Lu2Zn2AsSbO2 (P4mm)

Lu2Zn2AsSbO2 was modelled from La2Zn2AsSbO2 (P4mm) by replacing La by Lu.

Method
We optimised the atoms and lattice with plane-wave r2SCAN in our DFT code, keeping the symmetry. We then ran the hybrid HSE06 (our DFT code) on the result.

Computing times, on virtual CPUs of a shared AMD EPYC server
Method | k-points | One run
r2SCAN (our DFT code) | 10×10×5 | 1.8 min on 1 CPU
r2SCAN+rVV10 (our DFT code) | 10×10×5 | 73 s on 1 CPU
TASK (VASP) | 10×10×5 | not given
HSE06 (our DFT code) | 6×6×3 | 88 s on 2 CPUs
r2SCAN0 (our DFT code) | 6×6×3 | 74 s on 4 CPUs
One run is the wall time to compute the 8-atom cell from scratch, at fixed geometry with those k-points, plus any analysis of its bands, orbitals and charges, which differs between methods.

Spin-orbit coupling is left out of the properties listed below, though the crystal holds Sb. For the thermal conductivity, force constants were fitted to randomly displaced supercells, with k-meshes of their own, for the phonons' Boltzmann equation with three-phonon, four-phonon and isotope scattering. The crystal is perfect, ordered and at its 0 K volume, and conduction and scattering by electrons are left out. With r2SCAN or PBEsol, half of about 90 measured crystals came within a fifth and nine in ten within a factor of 2, not counting the softest and most anharmonic, for which no value is given. Heat that tunnels between modes is added, by Wigner's formula. A random alloy can conduct several times less than an ordered one, and tens of times less if its masses differ widely. A learned potential lacks long-range dipole forces, and is typically 10 to 25% from DFT.

Properties
Method | Band gap (eV) | Formation energy (eV/atom) | Volume per atom (Å³) | Mean lattice thermal conductivity at 300 K (W/(m K))
r2SCAN | 0.73 | −1.869 | 17.67 | 3.01
HSE06 | 0.96 | n/a | n/a | n/a

In r2SCAN the gap is indirect. r2SCAN0 typically makes a semiconductor's gap 0.7 eV too wide. The hybrid r2SCAN0 in our DFT code disagrees on the band gap, giving 1.83 eV. Local-orbital PBEsol in the program CP2K disagrees on the band gap, giving 0.27 eV.

Stability
At 0 K, r2SCAN finds no imaginary vibration at the zone centre.

Structure
The crystal is tetragonal (P4mm). Its primitive cell in extended XYZ format, in Å:
8
Lattice="3.944 0 0 0 3.944 0 0 0 9.0881" pbc="T T T"
O 1.972 0 1.16
O 0 1.972 1.16
Zn 1.972 0 5.902
Zn 0 1.972 5.902
As 1.972 1.972 7.504
Sb 0 0 4.082
Lu 0 0 0.137
Lu 1.972 1.972 2.178